Monoclinic Pb2Si2Se3Te3 from first principles

The starting structure is that of Sb2Te3 (R-3m), with Sb replaced by equal parts of Pb and Si and half of the Te replaced by Se in one ordered arrangement.

Our DFT code relaxed the cell in rVV10, with our DFT code's soft PAW datasets, plane waves to 420 eV, Gaussian smearing of 0.1 eV.

Computing times, on virtual CPUs of a shared Intel Xeon (Granite Rapids) server
Method | k-points | One run
rVV10 (our DFT code) | 8×4×8 | 3.1 min on 4 CPUs
r2SCAN+rVV10 (our DFT code) | 8×4×8 | 2.7 min on 2 CPUs
One run is the wall time to compute the 10-atom cell from scratch, at fixed geometry with those k-points, plus any analysis of its bands, orbitals and charges, which differs between methods.

A machine-learned potential finds that this structure, once disturbed, distorts and gains at least 28 meV per atom. The density of states is a broadened average over interpolated bands, and can be 20% or more from the value at the Fermi level itself. The geometry comes from the rVV10 functional, which tends to make lattice constants too large, by up to about 3%.

The crystal is monoclinic (Cm). Its primitive cell in JSON:
{"lattice_angstrom": [[0.0, 3.7606, 0.0], [-1.1198, 0.0, 7.0574], [11.0848, -1.8803, -0.3266]], "species": ["Si", "Si", "Se", "Se", "Se", "Te", "Te", "Te", "Pb", "Pb"], "fractional": [[0.3804, 0.8519, 0.7608], [0.1279, 0.652, 0.2557], [0.1758, 0.382, 0.3516], [0.9611, 0.9524, 0.9222], [0.6806, 0.8551, 0.3612], [0.3143, 0.1182, 0.6286], [0.8197, 0.6216, 0.6393], [0.5346, 0.5614, 0.0693], [0.9167, 0.3444, 0.8334], [0.589, 0.1609, 0.178]]}

Property | rVV10
Formation energy (eV/atom) | −0.124
Volume per atom (Å³) | 29.28
Density of states at E_F (states/eV per atom) | 0.30

It has no band gap in rVV10, and the states at the Fermi level are mainly Te p and Se p. Local-orbital LDA in the program CP2K disagrees on the volume per atom, giving 26.44 Å³.